Crystal record: MgTaPtAu (P4/mmm)

This crystal was modelled from MgTaPt2 (P4/mmm) by making a 2 + 2 superlattice of Pt and Au (001) planes.

Structure relaxed by r2SCAN in the program VASP. Also run on that structure: the hybrid HSE06 (VASP). Relaxed separately: the machine-learned potential MACE-MPA-0 and TPSS (VASP).

Computing times, on virtual CPUs of a shared Intel Xeon server
Method | k-points | One run
r2SCAN (VASP) | 12×12×2 | 2.5 min on 2 CPUs
OFR2 (VASP) | 12×12×2 | 3.8 min on 1 CPU
TPSS (VASP) | 12×12×2 | 3.7 min on 6 CPUs
HSE06 (VASP) | 12×12×2 | 23 min on 16 CPUs
MACE-MPA-0 | n/a | under 1 s on 1 CPU
One run is the wall time to compute the 8-atom cell from scratch, at fixed geometry with those k-points, plus any analysis of its bands, orbitals and charges, which differs between methods. HSE06 (VASP) takes its exact exchange from every second k-point along each axis.

r2SCAN: This metal's shear constants change too much with the k-mesh or smearing to give. HSE06 tends to make a metal's bands too wide and its moments too large, so a GGA is often nearer to measurement. The density of states is a broadened average over interpolated bands, and can be 20% or more from the value at the Fermi level itself.

{"space_group": "P4/mmm (No. 123)", "abc_angstrom": [2.939, 2.939, 15.34], "angles": [90, 90, 90], "sites": [["Mg", "2g", 0, 0, 0.2575], ["Ta", "1a", 0, 0, 0], ["Ta", "1b", 0, 0, 0.5], ["Au", "2h", 0.5, 0.5, 0.1307], ["Pt", "2h", 0.5, 0.5, 0.3767]]}

Method | Formation energy (eV/atom) | Volume per atom (Å³) | Bulk modulus (GPa) | Density of states within 0.4 eV of E_F (states/eV per atom)
r2SCAN | −0.530 | 16.56 | 155 | 0.52
HSE06 | n/a | n/a | n/a | 0.40
MACE-MPA-0 | −0.521 | 16.85 | 138 | n/a
TPSS | −0.475 | 16.70 | n/a | 0.55

It has no band gap in r2SCAN, and the states at the Fermi level are mainly Ta d and Pt d. It has none in HSE06 either. The force field EAM has no result, as it relaxes the crystal to another structure.

At 0 K, PBEsol in the program VASP finds no imaginary vibration at the zone centre.